Relaxed structures: ScBiFe2O6

In ScBiFe2O6, one Sc atom in 4 was replaced by Ca, Ti or Zr. All runs used one cell of 40 atoms, in which the atoms and the lattice relaxed.

ScBiFe2O6 (R3), spin-polarized, not the ground state, relaxed in PBE:
{"group": "R3", "cell": {"a": 5.445, "c": 14.369}, "sites": [["Bi", "3a", 0, 0, 0.4992], ["Fe", "3a", 0, 0, 0.2761], ["Fe", "3a", 0, 0, 0.7721], ["O", "9b", 0.0085, 0.3638, 0.0499], ["O", "9b", 0.0207, 0.6039, 0.5533], ["Sc", "3a", 0, 0, 0.9892]]}

Ti substituting for Sc in ScBiFe2O6 (R3), 1 in 4, spin-polarized, not the ground state, relaxed in PBE:
{"group": "R3", "cell": {"a": 10.857, "c": 14.502}, "sites": [["Bi", "3a", 0, 0, 0.5075], ["Bi", "9b", 0.1581, 0.8244, 0.8334], ["Fe", "3a", 0, 0, 0.2238], ["Fe", "3a", 0, 0, 0.7288], ["Fe", "9b", 0.0014, 0.4863, 0.723], ["Fe", "9b", 0.1571, 0.3376, 0.5631], ["O", "9b", 0.0017, 0.3473, 0.621], ["O", "9b", 0.0149, 0.1475, 0.1089], ["O", "9b", 0.0174, 0.8471, 0.6177], ["O", "9b", 0.0177, 0.2114, 0.4512], ["O", "9b", 0.0371, 0.673, 0.106], ["O", "9b", 0.1626, 0.1578, 0.9528], ["O", "9b", 0.1725, 0.1579, 0.2778], ["O", "9b", 0.181, 0.0512, 0.7815], ["Sc", "9b", 0.0001, 0.5082, 0.0125], ["Ti", "3a", 0, 0, 0.0085]]}

Zr substituting for Sc in ScBiFe2O6 (R3), 1 in 4, spin-polarized, not the ground state, relaxed in PBE:
{"group": "R3", "cell": {"a": 10.91, "c": 14.418}, "sites": [["Bi", "3a", 0, 0, 0.503], ["Bi", "9b", 0.167, 0.3351, 0.8344], ["Fe", "3a", 0, 0, 0.2317], ["Fe", "3a", 0, 0, 0.7238], ["Fe", "9b", 0.0024, 0.4988, 0.2257], ["Fe", "9b", 0.1693, 0.8299, 0.0571], ["O", "9b", 0.0024, 0.8257, 0.9488], ["O", "9b", 0.006, 0.3239, 0.9506], ["O", "9b", 0.0104, 0.8481, 0.6166], ["O", "9b", 0.0116, 0.7071, 0.4465], ["O", "9b", 0.0121, 0.2094, 0.4483], ["O", "9b", 0.0333, 0.1567, 0.1119], ["O", "9b", 0.1723, 0.1567, 0.2856], ["O", "9b", 0.1764, 0.0384, 0.7794], ["Sc", "9b", 0.1676, 0.3354, 0.3446], ["Zr", "3a", 0, 0, 0.0089]]}
